Relaxed structures: HfZr2CN2

In HfZr2CN2, every Zr atom was replaced by Ti or Nb. Each began in the structure of HfZr2CN2, and the atoms and the lattice relaxed within its symmetry.

HfTi2CN2 (I4mm), relaxed in PBE (VASP):
{"group": "I4mm", "cell": {"a": 3.095, "c": 13.306}, "sites": [["C", "2a", 0, 0, 0.3297], ["Hf", "2a", 0, 0, 0.4983], ["N", "2a", 0, 0, 0.0028], ["N", "2a", 0, 0, 0.6683], ["Ti", "2a", 0, 0, 0.1742], ["Ti", "2a", 0, 0, 0.8267]]}

HfNb2CN2 (I4mm), held on the lattice of HfZr2CN2, relaxed in PBE (VASP):
{"group": "I4mm", "cell": {"a": 3.257, "c": 13.908}, "sites": [["C", "2a", 0, 0, 0.3352], ["Hf", "2a", 0, 0, 0.496], ["N", "2a", 0, 0, 0.0015], ["N", "2a", 0, 0, 0.6636], ["Nb", "2a", 0, 0, 0.1783], ["Nb", "2a", 0, 0, 0.8253]]}
